Orthorhombic Ag2Sc2TeSe3 from first principles

Ag2Sc2TeSe3 was modelled from AgInTe2 (P-4m2) by replacing 75% of the Te by Se in an ordered pattern, then replacing In by Sc.

Method
We optimised the atoms and lattice with plane-wave PBEsol in our DFT code, keeping the symmetry. We then ran the hybrid HSE06 (our DFT code) on the result. For comparison we relaxed it with the machine-learned potential MACE-MPA-0 and r2SCAN (our DFT code).

Computing times, on virtual CPUs of a shared Intel Xeon (Granite Rapids) server
Method | k-points | One run
PBEsol (our DFT code) | 5×5×5 | 2.8 min on 1 CPU
r2SCAN (our DFT code) | 5×5×5 | 1.8 min on 1 CPU
HSE06 (our DFT code) | 3×3×3 | 2 min on 4 CPUs
MACE-MPA-0 | n/a | under 1 s on 1 CPU
One run is the wall time to compute the 8-atom cell from scratch, at fixed geometry with those k-points, plus any analysis of its bands, orbitals and charges, which differs between methods.

The HSE06 k-mesh misses a band edge, which was reached by a step of 0.19 eV along the PBEsol bands. Spin-orbit coupling is left out of the properties listed below, though the crystal holds Te.

Structure
The crystal is orthorhombic, Fmm2 (No. 42), with a = 8.700 Å, b = 8.734 Å, c = 11.762 Å. Its sites are Ag 8d (0.260, 0, 0.2434); Sc 8c (0, 0.237, 0.0074); Se 8b (1/4, 1/4, 0.1219), 4a (0, 0, 0.8791); Te 4a (0, 0, 0.3755). Sc has 3 Se at 2.56 and 1 Te at 2.77 Å; Ag has 3 Se at 2.61 to 2.63 and 1 Te at 2.75 Å.

Stability
At 0 K, PBEsol finds a vibration that is very soft or unstable, though PBEsol in the program VASP finds no imaginary vibration at the zone centre.

Properties
Property | Method and value
Band gap (eV) | PBEsol gives 1.25, HSE06 gives 2.13, r2SCAN gives 1.56
Formation energy (eV/atom) | PBEsol gives −0.835, MACE-MPA-0 gives −0.890
Volume per atom (Å³) | PBEsol gives 27.93, MACE-MPA-0 gives 30.09, r2SCAN gives 29.05
Bulk modulus (GPa) | r2SCAN gives 49
Harmonic-mean electron mass (m_e) | PBEsol gives 0.991
Harmonic-mean hole mass (m_e) | PBEsol gives 0.76

In PBEsol the gap is direct; the valence edge is mainly Te p, Se p and Ag d; the conduction edge is mainly Sc d.